Relaxed structures from a DFT study of interstitial F in InSe (R3m)

They can include metastable forms and reference structures, such as a clean host or a free molecule. Learned potentials proposed many of the starting structures, and made any amorphous part.

A periodic cell (FIn24Se24, charge -1), relaxed in r2SCAN+rVV10:
49
Lattice="-8.0384 2.3205 -8.4174 -2.0096 -8.1217 -8.4174 -10.048 1.1602 8.4174" pbc="T T T"
In -10.013 -5.77 -14.026
Se -10.053 -3.47 -12.736
Se -10.092 -5.818 -9.757
Se -6.018 -5.797 -9.684
Se -12.051 -2.324 -9.681
Se -8.024 -2.322 -9.688
In -16.103 -4.65 -8.41
In -12.05 -4.656 -8.416
In -8.072 -4.664 -8.43
In -20.068 -4.623 -8.408
In -4.008 -4.646 -8.381
In -10.025 -1.173 -8.409
In -6.038 -1.136 -8.375
F -6.034 -3.482 -6.67
In -7.956 -4.604 -5.672
In -16.104 -4.672 -5.616
In -12.014 -4.657 -5.624
In -4.101 -4.595 -5.625
In -14.071 -1.163 -5.643
In -10.025 -1.175 -5.622
In -6.024 -1.244 -5.618
Se -14.05 -5.786 -4.356
Se -16.074 -2.329 -4.372
Se -12.059 -2.321 -4.368
Se -14.064 1.155 -4.37
Se -10.028 1.158 -4.371
Se -10.018 -5.79 -4.334
Se -6.038 -5.842 -4.309
Se -8.058 -2.326 -4.305
Se -3.986 -2.306 -4.28
Se -6.032 1.154 -4.319
Se -12.054 -4.652 -1.314
Se -8.042 -4.641 -1.261
Se -6.031 -1.157 -1.266
Se -16.081 2.34 -1.306
Se -14.082 -1.158 -1.245
Se -10.063 -1.164 -1.242
Se -1.994 -1.159 -1.243
Se -12.069 2.308 -1.244
In -10.078 -3.504 0.005
In -6.027 -3.483 -0.006
In -12.083 -0.012 0.038
In -8.046 0.024 -0.006
In -4.016 0.012 0.006
In -10.078 -3.497 2.797
In -12.058 -0.008 2.827
In -8.027 0.042 2.785
In -4.008 0.004 2.791
Se -10.016 -1.163 4.055

A periodic cell (FIn24Se24, charge +1), relaxed in r2SCAN+rVV10:
49
Lattice="-8.0384 2.3205 -8.4174 -2.0096 -8.1217 -8.4174 -10.048 1.1602 8.4174" pbc="T T T"
In -10.06 -5.83 -14.142
Se -10.045 -3.488 -12.939
Se -8.273 -2.306 -9.942
Se -9.381 -4.457 -9.782
Se -12.183 -2.204 -9.758
Se -5.95 -5.782 -9.701
In -16.063 -4.713 -8.543
In -11.948 -4.556 -8.504
In -10.179 -1.082 -8.486
In -6.038 -1.297 -8.426
In -7.57 -4.686 -7.984
In -16.07 -4.651 -5.753
In -12.015 -4.631 -5.721
In -4.012 -4.611 -5.71
In -14.094 -1.155 -5.686
In -10.061 -1.152 -5.693
In -6.057 -1.167 -5.622
In -12.051 2.308 -5.625
In -7.951 -4.631 -5.235
Se -14.037 -5.795 -4.484
Se -16.076 -2.358 -4.426
Se -12.062 -2.323 -4.442
Se -4.012 -2.306 -4.421
Se -10.022 1.146 -4.392
Se -6.017 1.183 -4.438
Se -5.867 -5.855 -4.272
Se -10.074 -5.85 -4.348
Se -8.067 -2.22 -4.283
Se -14.044 1.133 -4.347
Se -12.029 -4.723 -1.378
Se -8.058 -4.685 -1.363
Se -10.108 -1.271 -1.366
Se -2.092 -1.113 -1.352
Se -14.073 -1.188 -1.337
Se -6.103 -1.042 -1.307
Se -16.126 2.173 -1.327
Se -11.965 2.322 -1.331
F -8.765 1.687 -0.611
In -10.067 -3.572 -0.077
In -13.943 -3.504 -0.067
In -6.128 -3.413 -0.061
In -12.039 -0.002 -0.086
In -4.052 0.022 0.001
In -8.19 -0.255 0.073
In -10.019 -3.504 2.694
In -12.045 -0.012 2.699
In -8.037 -0.062 2.837
Se -10.083 -1.215 4.028
In -10.074 1.097 8.337

A periodic cell (FIn24Se24, charge -1), relaxed in r2SCAN+rVV10:
49
Lattice="-8.0384 2.3205 -8.4174 -2.0096 -8.1217 -8.4174 -10.048 1.1602 8.4174" pbc="T T T"
In -10.086 -5.838 -14.046
Se -10.074 -3.525 -12.777
Se -6.077 -5.834 -9.661
Se -8.081 -2.364 -9.658
Se -12.095 -2.318 -9.72
Se -10.095 -5.833 -9.64
In -16.083 -4.683 -8.408
In -8.092 -4.684 -8.379
In -4.06 -4.659 -8.415
In -12.085 -4.618 -8.352
In -14.072 -1.162 -8.399
In -10.104 -1.207 -8.401
In -6.057 -1.205 -8.41
In -8.071 2.293 -8.409
In -12.082 -4.762 -5.592
In -16.092 -4.676 -5.623
In -8.073 -4.673 -5.595
In -4.031 -4.638 -5.626
In -18.111 -1.192 -5.621
In -14.062 -1.169 -5.599
In -10.109 -1.221 -5.608
In -6.026 -1.196 -5.62
In -12.124 2.271 -5.614
Se -6.03 -5.832 -4.371
Se -16.094 -2.351 -4.368
Se -8.053 -2.334 -4.357
Se -4.025 -2.34 -4.356
Se -10.081 1.123 -4.366
Se -6.06 1.136 -4.362
Se -14.137 -5.835 -4.303
Se -10.029 -5.807 -4.262
Se -12.087 -2.352 -4.303
Se -14.097 1.13 -4.307
Se -12.088 -4.665 -1.257
Se -14.146 -1.215 -1.329
Se -6.042 -1.197 -1.311
Se -16.105 2.288 -1.252
Se -8.049 -4.667 -1.232
Se -10.058 -1.177 -1.244
Se -2.04 -1.196 -1.246
Se -12.057 2.297 -1.248
In -10.072 -3.497 0.012
In -12.136 -0.059 -0.028
In -4.071 -0.045 0.009
In -8.031 -0.041 0.056
F -10.032 1.172 1.851
In -11.995 0.017 2.735
In -8.141 0.021 2.815
Se -10.086 -1.237 4.105

A periodic cell (FIn24Se24, charge -1), relaxed in r2SCAN+rVV10:
49
Lattice="-8.0384 2.3205 -8.4174 -2.0096 -8.1217 -8.4174 -10.048 1.1602 8.4174" pbc="T T T"
In -10.008 -5.787 -14.08
Se -10.022 -3.457 -12.822
Se -8.027 -2.293 -9.763
Se -10.04 -5.773 -9.698
Se -6.026 -5.78 -9.704
Se -12.053 -2.286 -9.693
In -16.074 -4.664 -8.435
In -12.072 -4.622 -8.445
In -8.031 -4.577 -8.449
In -10.004 -1.153 -8.449
In -16.065 -4.636 -5.684
In -12.062 -4.617 -5.659
In -8.026 -4.58 -5.654
In -4.001 -4.603 -5.662
In -9.998 -1.155 -5.657
In -6 -1.137 -5.681
In -14.094 -1.142 -5.649
Se -14.055 -5.775 -4.374
Se -10.033 -5.773 -4.399
Se -6.013 -5.776 -4.399
Se -12.046 -2.284 -4.405
Se -4.002 -2.303 -4.373
Se -14.058 1.194 -4.394
Se -10.025 1.182 -4.4
Se -6.009 1.177 -4.374
Se -16.077 -2.292 -4.349
Se -8.028 -2.301 -4.328
Se -12.044 -4.621 -1.287
Se -8.035 -4.622 -1.329
Se -14.059 -1.157 -1.339
Se -10.053 -1.136 -1.33
Se -6.035 -1.14 -1.29
Se -2 -1.139 -1.292
Se -16.077 2.344 -1.34
Se -12.043 2.354 -1.332
In -12.027 -6.954 -0.033
In -6.059 -3.472 -0.024
In -14.055 -3.443 -0.031
In -10.019 -3.444 -0.04
In -16.016 0.049 -0.011
In -8.07 0.009 -0.032
In -4.019 0.014 -0.03
In -12.109 0.051 -0.016
F -14.096 1.143 1.264
In -12.069 0.039 2.728
In -10.011 -3.435 2.758
In -8.062 0.015 2.762
In -4.004 0.021 2.751
Se -10.039 -1.137 4.066

A periodic cell (FIn64Se64, charge -1), relaxed in r2SCAN+rVV10:
129
Lattice="-16.0767 0 0 -8.0384 -13.9229 0 -8.0384 -4.641 16.8348" pbc="T T T"
In -24.115 -13.923 2.761
In -20.102 -13.923 2.761
In -16.079 -13.922 2.762
In -12.061 -13.921 2.76
In -22.109 -10.447 2.761
In -18.091 -10.445 2.765
In -14.069 -10.444 2.761
In -10.048 -10.445 2.765
In -20.097 -6.963 2.761
In -16.079 -6.962 2.761
In -12.059 -6.962 2.762
In -8.043 -6.963 2.762
In -18.086 -3.483 2.76
In -14.069 -3.48 2.765
In -10.053 -3.485 2.761
In -6.031 -3.482 2.762
Se -20.102 -11.606 4.032
Se -16.079 -11.604 4.033
Se -12.06 -11.603 4.033
Se -8.039 -11.606 4.034
Se -18.089 -8.123 4.033
Se -14.069 -8.123 4.03
Se -10.052 -8.124 4.034
Se -6.032 -8.124 4.03
Se -16.079 -4.643 4.032
Se -12.061 -4.643 4.035
Se -8.042 -4.643 4.032
Se -4.02 -4.643 4.032
Se -14.071 -1.16 4.035
Se -10.052 -1.162 4.028
Se -6.031 -1.161 4.032
Se -2.013 -1.162 4.029
Se -24.122 -13.926 7.133
Se -20.089 -13.928 7.134
Se -16.076 -13.918 7.129
Se -12.051 -13.917 7.129
Se -18.11 -10.458 7.058
Se -22.105 -10.435 7.135
Se -14.065 -10.431 7.126
Se -10.028 -10.449 7.066
Se -20.09 -6.964 7.127
Se -16.062 -6.963 7.125
Se -12.065 -6.967 7.134
Se -8.041 -6.964 7.132
Se -18.076 -3.481 7.131
Se -14.064 -3.461 7.068
Se -10.05 -3.483 7.132
Se -6.025 -3.481 7.124
In -22.105 -12.763 8.39
In -18.085 -12.737 8.392
In -14.064 -12.741 8.392
In -10.045 -12.731 8.394
In -20.071 -9.294 8.391
In -16.108 -9.299 8.393
In -12.033 -9.296 8.413
In -8.061 -9.295 8.395
In -18.064 -5.813 8.392
In -14.064 -5.774 8.416
In -10.065 -5.812 8.399
In -6.027 -5.806 8.39
In -16.048 -2.332 8.395
In -12.079 -2.334 8.395
In -8.04 -2.318 8.391
In -4.011 -2.317 8.39
F -14.067 -8.123 10.129
In -15.992 -9.236 11.148
In -24.083 -16.264 11.187
In -20.129 -16.265 11.187
In -28.128 -16.244 11.173
In -16.083 -16.243 11.175
In -22.107 -12.764 11.175
In -14.069 -12.751 11.178
In -26.128 -12.728 11.187
In -18.085 -12.725 11.184
In -24.151 -9.301 11.188
In -20.062 -9.304 11.182
In -12.13 -9.241 11.169
In -14.069 -5.883 11.172
In -22.102 -5.81 11.174
In -18.074 -5.811 11.178
In -10.062 -5.811 11.187
Se -24.118 -13.926 12.435
Se -20.094 -13.926 12.431
Se -16.082 -13.927 12.438
Se -12.058 -13.928 12.438
Se -22.107 -10.441 12.431
Se -20.097 -6.97 12.437
Se -8.033 -6.965 12.44
Se -18.085 -3.481 12.438
Se -10.051 -3.478 12.441
Se -6.029 -3.484 12.439
Se -14.069 -10.477 12.491
Se -18.074 -10.436 12.473
Se -10.054 -10.444 12.486
Se -16.108 -6.952 12.492
Se -12.033 -6.947 12.499
Se -14.068 -3.487 12.488
Se -28.131 -16.242 15.539
Se -24.115 -16.242 15.54
Se -20.092 -16.241 15.54
Se -16.075 -16.242 15.539
Se -26.122 -12.763 15.54
Se -22.103 -12.761 15.538
Se -18.083 -12.764 15.54
Se -14.065 -12.766 15.544
Se -24.111 -9.281 15.54
Se -20.094 -9.279 15.541
Se -16.073 -9.28 15.539
Se -12.056 -9.281 15.539
Se -22.102 -5.801 15.538
Se -18.088 -5.799 15.543
Se -14.065 -5.8 15.54
Se -10.041 -5.798 15.544
In -26.122 -15.082 16.813
In -22.104 -15.082 16.808
In -18.084 -15.082 16.813
In -14.065 -15.085 16.811
In -24.113 -11.601 16.808
In -20.093 -11.601 16.808
In -16.075 -11.599 16.809
In -12.055 -11.601 16.809
In -22.104 -8.121 16.812
In -18.082 -8.121 16.809
In -14.065 -8.121 16.81
In -10.046 -8.122 16.808
In -20.096 -4.638 16.811
In -16.075 -4.64 16.809
In -12.056 -4.64 16.808
In -8.032 -4.638 16.811

A periodic cell (FIn64Se64, charge -1), relaxed in r2SCAN+rVV10:
129
Lattice="-16.0767 0 0 -8.0384 -13.9229 0 -8.0384 -4.641 16.8348" pbc="T T T"
In -18.081 -10.396 0.001
In -8.003 -0.012 -0.001
F -18.057 -12.736 1.793
In -20.012 -13.874 2.725
In -24.071 -13.938 2.759
In -16.15 -13.875 2.76
In -12.095 -13.939 2.768
In -22.088 -10.452 2.758
In -18.082 -10.538 2.763
In -14.078 -10.45 2.778
In -10.046 -10.447 2.757
In -20.053 -6.99 2.768
In -16.111 -6.985 2.769
In -12.06 -6.962 2.76
In -8.036 -6.959 2.758
In -18.087 -3.483 2.756
In -10.046 -3.47 2.762
In -14.06 -3.438 2.76
In -6.03 -3.433 2.769
Se -12.046 -11.61 4.027
Se -8.039 -11.608 4.016
Se -14.069 -8.113 4.027
Se -10.048 -8.125 4.028
Se -6.026 -8.119 4.015
Se -16.067 -4.642 4.006
Se -12.064 -4.644 4.017
Se -8.03 -4.642 4.021
Se -4.027 -4.649 4.009
Se -2.004 -1.153 4.002
Se -20.132 -11.593 4.079
Se -16.038 -11.583 4.101
Se -18.08 -8.135 4.078
Se -14.05 -1.153 4.055
Se -10.053 -1.2 4.07
Se -6.033 -1.153 4.077
Se -24.116 -13.921 7.119
Se -20.095 -13.923 7.121
Se -16.075 -13.922 7.12
Se -12.053 -13.921 7.12
Se -22.107 -10.44 7.122
Se -18.085 -10.443 7.123
Se -14.061 -10.438 7.124
Se -10.047 -10.44 7.125
Se -20.097 -6.959 7.12
Se -16.072 -6.959 7.12
Se -12.055 -6.961 7.121
Se -8.039 -6.962 7.124
Se -18.085 -3.48 7.121
Se -14.065 -3.482 7.122
Se -10.047 -3.484 7.123
Se -6.028 -3.483 7.125
In -22.105 -12.762 8.389
In -18.085 -12.763 8.392
In -14.065 -12.761 8.389
In -10.046 -12.762 8.395
In -20.095 -9.28 8.39
In -16.074 -9.28 8.389
In -12.056 -9.279 8.395
In -8.035 -9.282 8.395
In -18.084 -5.802 8.39
In -14.064 -5.801 8.394
In -10.047 -5.8 8.394
In -6.028 -5.803 8.395
In -16.075 -2.318 8.391
In -12.055 -2.319 8.391
In -8.039 -2.318 8.391
In -4.017 -2.318 8.392
In -28.133 -16.244 11.183
In -24.117 -16.241 11.182
In -20.096 -16.241 11.181
In -16.08 -16.242 11.18
In -26.124 -12.763 11.184
In -22.107 -12.763 11.18
In -18.088 -12.765 11.181
In -14.07 -12.762 11.179
In -24.117 -9.281 11.182
In -20.099 -9.281 11.18
In -16.078 -9.282 11.179
In -12.059 -9.279 11.182
In -22.109 -5.803 11.184
In -18.088 -5.801 11.182
In -14.066 -5.803 11.183
In -10.05 -5.803 11.182
Se -12.062 -13.922 12.45
Se -18.089 -10.444 12.45
Se -24.114 -13.923 12.456
Se -20.098 -13.923 12.454
Se -16.079 -13.924 12.453
Se -22.108 -10.444 12.452
Se -14.07 -10.444 12.451
Se -10.05 -10.441 12.45
Se -20.098 -6.964 12.452
Se -16.079 -6.964 12.45
Se -12.057 -6.963 12.455
Se -8.043 -6.964 12.453
Se -18.087 -3.482 12.456
Se -14.068 -3.48 12.45
Se -10.05 -3.482 12.452
Se -6.032 -3.481 12.45
Se -28.117 -16.241 15.545
Se -20.098 -16.242 15.548
Se -16.074 -16.24 15.538
Se -18.082 -12.76 15.534
Se -14.062 -12.76 15.542
Se -26.123 -12.725 15.482
Se -24.112 -9.282 15.538
Se -20.091 -9.281 15.541
Se -16.072 -9.279 15.543
Se -12.059 -9.281 15.542
Se -22.14 -5.821 15.474
Se -18.08 -5.789 15.547
Se -14.04 -5.815 15.485
Se -10.05 -5.797 15.541
Se -24.123 -16.246 15.554
Se -22.107 -12.767 15.555
In -30.122 -15.09 16.805
In -22.124 -15.096 16.823
In -18.084 -15.082 16.806
In -28.113 -11.607 16.808
In -24.134 -11.606 16.809
In -20.093 -11.601 16.808
In -16.07 -11.599 16.807
In -22.105 -8.105 16.801
In -18.081 -8.1 16.808
In -14.063 -8.098 16.809
In -10.046 -8.12 16.802
In -20.136 -4.66 16.798
In -24.1 -4.647 16.801
In -12.074 -4.65 16.808

A periodic cell (FIn64Se64, charge -1), relaxed in r2SCAN+rVV10:
129
Lattice="-16.0767 0 0 -8.0384 -13.9229 0 -8.0384 -4.641 16.8348" pbc="T T T"
F -22.132 -12.796 1.264
In -24.101 -13.919 2.745
In -20.112 -13.919 2.743
In -22.111 -10.457 2.743
In -16.105 -13.939 2.765
In -12.03 -13.944 2.765
In -18.104 -10.452 2.761
In -10.03 -10.454 2.76
In -14.067 -10.449 2.762
In -20.123 -6.977 2.764
In -16.081 -6.961 2.762
In -12.053 -6.961 2.762
In -8.013 -6.976 2.765
In -14.068 -3.461 2.762
In -6.031 -3.482 2.764
In -18.088 -3.449 2.765
In -10.048 -3.45 2.765
Se -20.097 -11.603 4.038
Se -16.079 -11.608 4.025
Se -12.056 -11.612 4.022
Se -8.043 -11.604 4.045
Se -18.092 -8.122 4.025
Se -14.067 -8.125 4.03
Se -10.045 -8.125 4.024
Se -16.082 -4.641 4.023
Se -12.055 -4.64 4.023
Se -8.045 -4.646 4.023
Se -4.017 -4.646 4.02
Se -14.068 -1.168 4.049
Se -6.031 -1.157 4.021
Se -6.029 -8.115 4.079
Se -10.04 -1.166 4.082
Se -2.021 -1.17 4.087
Se -24.113 -13.922 7.118
Se -20.095 -13.922 7.118
Se -16.072 -13.92 7.121
Se -12.06 -13.921 7.121
Se -22.103 -10.442 7.118
Se -18.084 -10.441 7.122
Se -14.066 -10.442 7.12
Se -10.048 -10.441 7.122
Se -20.091 -6.959 7.12
Se -16.075 -6.961 7.119
Se -12.057 -6.962 7.118
Se -8.04 -6.959 7.121
Se -18.085 -3.485 7.122
Se -14.066 -3.482 7.122
Se -10.047 -3.485 7.122
Se -6.027 -3.481 7.124
In -22.104 -12.761 8.39
In -18.085 -12.763 8.39
In -14.066 -12.759 8.396
In -10.046 -12.763 8.39
In -20.096 -9.28 8.39
In -16.074 -9.28 8.392
In -12.057 -9.28 8.391
In -8.035 -9.281 8.39
In -18.083 -5.802 8.396
In -14.066 -5.802 8.391
In -10.05 -5.803 8.395
In -6.027 -5.803 8.392
In -16.077 -2.318 8.39
In -12.055 -2.318 8.39
In -8.039 -2.318 8.391
In -4.016 -2.318 8.392
In -28.134 -16.243 11.183
In -24.118 -16.241 11.179
In -20.097 -16.242 11.18
In -16.079 -16.242 11.181
In -26.126 -12.764 11.179
In -22.107 -12.763 11.18
In -18.088 -12.765 11.179
In -14.069 -12.76 11.185
In -24.116 -9.282 11.18
In -20.099 -9.281 11.18
In -16.075 -9.28 11.181
In -12.061 -9.28 11.179
In -22.106 -5.803 11.182
In -18.086 -5.803 11.185
In -14.067 -5.804 11.179
In -10.051 -5.803 11.184
Se -18.088 -10.445 12.448
Se -10.051 -10.444 12.45
Se -14.07 -3.481 12.449
Se -24.117 -13.923 12.453
Se -20.099 -13.924 12.453
Se -16.08 -13.923 12.453
Se -12.058 -13.923 12.452
Se -22.108 -10.444 12.452
Se -14.068 -10.44 12.455
Se -20.097 -6.965 12.453
Se -16.075 -6.963 12.454
Se -12.062 -6.965 12.454
Se -8.04 -6.965 12.451
Se -18.085 -3.481 12.452
Se -10.051 -3.481 12.45
Se -6.031 -3.482 12.451
Se -28.125 -16.235 15.52
Se -24.115 -16.247 15.545
Se -20.097 -16.246 15.545
Se -16.09 -16.236 15.512
Se -26.127 -12.761 15.544
Se -22.105 -12.764 15.543
Se -18.082 -12.76 15.546
Se -14.065 -12.76 15.497
Se -24.118 -9.283 15.546
Se -20.091 -9.28 15.547
Se -22.108 -5.82 15.51
Se -18.088 -5.799 15.497
Se -10.047 -5.801 15.495
Se -16.083 -9.285 15.553
Se -12.049 -9.284 15.555
Se -14.068 -5.792 15.556
In -32.107 -18.537 16.829
In -28.182 -18.543 16.825
In -30.149 -15.123 16.823
In -26.138 -15.09 16.807
In -22.105 -15.089 16.81
In -18.071 -15.092 16.806
In -24.12 -11.601 16.81
In -20.091 -11.599 16.81
In -16.047 -11.619 16.805
In -12.083 -11.619 16.805
In -22.106 -8.105 16.807
In -18.087 -8.084 16.805
In -14.066 -8.12 16.809
In -10.042 -8.083 16.805
In -16.109 -4.654 16.806
In -12.022 -4.656 16.805

A periodic cell (FIn24Se24, charge -1), relaxed in HSE06:
49
Lattice="-8.0384 2.3205 -8.4174 -2.0096 -8.1217 -8.4174 -10.048 1.1602 8.4174" pbc="T T T"
In -10.011 -5.768 -14.029
Se -10.052 -3.47 -12.759
Se -10.092 -5.818 -9.733
Se -6.02 -5.798 -9.661
Se -12.05 -2.325 -9.657
Se -8.026 -2.323 -9.665
In -16.104 -4.651 -8.406
In -12.051 -4.657 -8.414
In -8.072 -4.664 -8.426
In -20.069 -4.624 -8.405
In -4.009 -4.647 -8.379
In -10.025 -1.174 -8.406
In -6.039 -1.137 -8.372
F -6.034 -3.482 -6.67
In -7.956 -4.603 -5.674
In -16.104 -4.671 -5.619
In -12.012 -4.656 -5.626
In -4.099 -4.594 -5.627
In -14.069 -1.162 -5.645
In -10.025 -1.174 -5.624
In -6.023 -1.243 -5.621
Se -14.049 -5.785 -4.382
Se -10.017 -5.79 -4.358
Se -16.073 -2.328 -4.397
Se -12.058 -2.321 -4.391
Se -14.064 1.155 -4.393
Se -10.028 1.159 -4.397
Se -6.037 -5.841 -4.334
Se -8.057 -2.325 -4.33
Se -3.985 -2.306 -4.303
Se -6.031 1.154 -4.342
Se -12.054 -4.653 -1.29
Se -16.081 2.339 -1.283
Se -8.044 -4.642 -1.238
Se -14.082 -1.158 -1.222
Se -10.065 -1.166 -1.219
Se -6.03 -1.157 -1.243
Se -1.996 -1.16 -1.22
Se -12.071 2.307 -1.22
In -10.079 -3.504 0.008
In -6.029 -3.484 -0.003
In -12.083 -0.013 0.042
In -8.047 0.023 -0.003
In -4.016 0.011 0.01
In -10.078 -3.496 2.795
In -12.059 -0.007 2.825
In -8.025 0.043 2.783
In -4.008 0.005 2.789
Se -10.015 -1.162 4.03

A periodic cell (FIn24Se24, net moment 1 μB), relaxed in HSE06:
49
Lattice="-8.0384 2.3205 -8.4174 -2.0096 -8.1217 -8.4174 -10.048 1.1602 8.4174" pbc="T T T"
In -10.018 -5.77 -14.025
Se -10.061 -3.472 -12.765
Se -10.078 -5.814 -9.724
Se -6.023 -5.794 -9.657
Se -12.052 -2.322 -9.655
Se -8.026 -2.32 -9.661
In -12.048 -4.653 -8.419
In -8.07 -4.655 -8.423
In -16.097 -4.649 -8.412
In -4.009 -4.641 -8.389
In -14.069 -1.165 -8.417
In -10.03 -1.167 -8.415
In -6.033 -1.141 -8.379
F -6.032 -3.484 -6.67
In -7.945 -4.595 -5.658
In -16.101 -4.671 -5.615
In -12.014 -4.658 -5.622
In -4.102 -4.594 -5.625
In -6.023 -1.256 -5.613
In -14.078 -1.169 -5.63
In -10.032 -1.17 -5.625
Se -14.05 -5.789 -4.384
Se -10.017 -5.792 -4.36
Se -16.081 -2.334 -4.387
Se -12.06 -2.325 -4.393
Se -6.034 1.146 -4.356
Se -14.065 1.152 -4.392
Se -10.032 1.158 -4.397
Se -6.032 -5.846 -4.334
Se -8.066 -2.318 -4.327
Se -3.985 -2.311 -4.306
Se -12.052 -4.648 -1.287
Se -16.079 2.337 -1.276
Se -8.041 -4.642 -1.239
Se -14.076 -1.154 -1.226
Se -10.06 -1.165 -1.219
Se -6.028 -1.16 -1.239
Se -1.995 -1.155 -1.224
Se -12.065 2.314 -1.227
In -12.032 -6.942 0.006
In -10.073 -3.503 0.005
In -12.077 -0.005 0.029
In -8.043 0.02 -0.005
In -4.015 0.013 0
In -10.079 -3.5 2.802
In -12.063 -0.008 2.821
In -8.026 0.038 2.792
In -4.012 0.001 2.788
Se -10.021 -1.165 4.027

A periodic cell (FIn24Se24, charge +1), relaxed in HSE06:
49
Lattice="-8.0384 2.3205 -8.4174 -2.0096 -8.1217 -8.4174 -10.048 1.1602 8.4174" pbc="T T T"
In -10.059 -5.821 -14.143
Se -10.043 -3.481 -12.942
Se -8.28 -2.298 -9.921
Se -9.384 -4.433 -9.773
Se -5.954 -5.796 -9.686
Se -12.181 -2.216 -9.749
In -16.07 -4.708 -8.54
In -11.955 -4.559 -8.502
In -10.188 -1.086 -8.481
In -6.029 -1.293 -8.425
In -7.577 -4.704 -7.988
In -16.069 -4.647 -5.751
In -12.018 -4.627 -5.72
In -4.014 -4.618 -5.708
In -14.094 -1.151 -5.687
In -10.061 -1.155 -5.691
In -6.059 -1.177 -5.624
In -7.941 -4.632 -5.238
Se -14.038 -5.794 -4.498
Se -12.065 -2.32 -4.454
Se -6.018 1.176 -4.463
Se -10.071 -5.843 -4.371
Se -16.075 -2.353 -4.441
Se -4.006 -2.31 -4.443
Se -14.044 1.139 -4.364
Se -10.025 1.148 -4.417
Se -5.863 -5.852 -4.268
Se -8.07 -2.226 -4.294
Se -12.037 -4.721 -1.356
Se -8.048 -4.683 -1.352
Se -10.106 -1.272 -1.347
Se -14.074 -1.189 -1.329
Se -6.105 -1.053 -1.292
Se -2.081 -1.12 -1.335
Se -16.123 2.17 -1.317
Se -11.976 2.33 -1.317
F -8.761 1.695 -0.618
In -10.062 -3.577 -0.077
In -13.956 -3.502 -0.065
In -6.119 -3.42 -0.058
In -12.042 0.001 -0.087
In -4.048 0.005 0.002
In -8.187 -0.241 0.069
In -10.02 -3.5 2.695
In -12.038 -0.011 2.699
In -8.04 -0.061 2.835
In -4.014 -0.001 2.794
Se -10.082 -1.217 4.021
In -10.066 1.094 8.338

A periodic cell (FIn24Se24, charge -1), relaxed in DD-RSH-CAM:
49
Lattice="-8.0384 2.3205 -8.4174 -2.0096 -8.1217 -8.4174 -10.048 1.1602 8.4174" pbc="T T T"
In -10.011 -5.769 -14.019
Se -10.052 -3.47 -12.748
Se -10.092 -5.818 -9.744
Se -6.02 -5.798 -9.672
Se -12.051 -2.325 -9.668
Se -8.026 -2.323 -9.676
In -16.104 -4.651 -8.416
In -12.051 -4.657 -8.423
In -8.072 -4.664 -8.436
In -4.009 -4.647 -8.388
In -10.025 -1.174 -8.415
In -6.039 -1.136 -8.382
F -6.034 -3.482 -6.67
In -7.956 -4.603 -5.665
In -16.104 -4.671 -5.609
In -12.012 -4.656 -5.616
In -4.099 -4.594 -5.617
In -14.069 -1.162 -5.636
In -10.025 -1.174 -5.615
In -6.022 -1.243 -5.611
Se -14.049 -5.785 -4.37
Se -16.073 -2.328 -4.386
Se -12.058 -2.321 -4.381
Se -14.063 1.155 -4.382
Se -10.028 1.159 -4.385
Se -10.017 -5.79 -4.347
Se -6.037 -5.841 -4.323
Se -8.057 -2.325 -4.319
Se -3.985 -2.306 -4.292
Se -6.031 1.154 -4.331
Se -12.054 -4.653 -1.301
Se -6.03 -1.157 -1.254
Se -16.081 2.339 -1.294
Se -8.044 -4.642 -1.249
Se -14.082 -1.158 -1.233
Se -10.066 -1.166 -1.23
Se -1.996 -1.16 -1.231
Se -12.071 2.307 -1.232
In -12.031 -6.944 0.003
In -10.079 -3.504 -0.001
In -6.028 -3.484 -0.013
In -12.084 -0.013 0.032
In -8.047 0.023 -0.013
In -4.016 0.011 0
In -10.078 -3.496 2.804
In -12.058 -0.007 2.834
In -8.025 0.043 2.793
In -4.008 0.005 2.798
Se -10.015 -1.163 4.041

A periodic cell (FIn24Se24, net moment 1 μB), relaxed in DD-RSH-CAM:
49
Lattice="-8.0384 2.3205 -8.4174 -2.0096 -8.1217 -8.4174 -10.048 1.1602 8.4174" pbc="T T T"
In -10.018 -5.771 -14.016
Se -10.061 -3.472 -12.754
Se -10.079 -5.814 -9.736
Se -6.024 -5.793 -9.668
Se -12.053 -2.322 -9.666
Se -8.026 -2.319 -9.672
In -12.048 -4.653 -8.428
In -8.07 -4.655 -8.432
In -16.097 -4.649 -8.422
In -4.009 -4.64 -8.399
In -10.03 -1.166 -8.425
In -6.033 -1.141 -8.388
F -6.032 -3.484 -6.67
In -16.101 -4.671 -5.605
In -12.014 -4.658 -5.612
In -7.945 -4.595 -5.648
In -4.102 -4.595 -5.615
In -6.023 -1.256 -5.604
In -18.117 -1.179 -5.606
In -14.078 -1.169 -5.62
In -10.032 -1.17 -5.616
Se -14.05 -5.789 -4.373
Se -16.081 -2.334 -4.376
Se -12.059 -2.325 -4.382
Se -14.065 1.152 -4.381
Se -10.032 1.157 -4.386
Se -10.017 -5.792 -4.349
Se -6.032 -5.847 -4.322
Se -8.066 -2.318 -4.316
Se -3.985 -2.311 -4.295
Se -6.034 1.146 -4.345
Se -12.052 -4.648 -1.298
Se -6.029 -1.16 -1.25
Se -16.079 2.337 -1.287
Se -8.041 -4.642 -1.25
Se -14.077 -1.154 -1.237
Se -10.06 -1.165 -1.23
Se -1.995 -1.155 -1.235
Se -12.065 2.315 -1.238
In -12.032 -6.942 -0.004
In -10.073 -3.503 -0.004
In -6.03 -3.485 -0.009
In -12.077 -0.005 0.019
In -8.043 0.02 -0.015
In -4.016 0.013 -0.009
In -12.063 -0.008 2.831
In -8.026 0.038 2.801
In -4.011 0.001 2.798
Se -10.021 -1.165 4.038
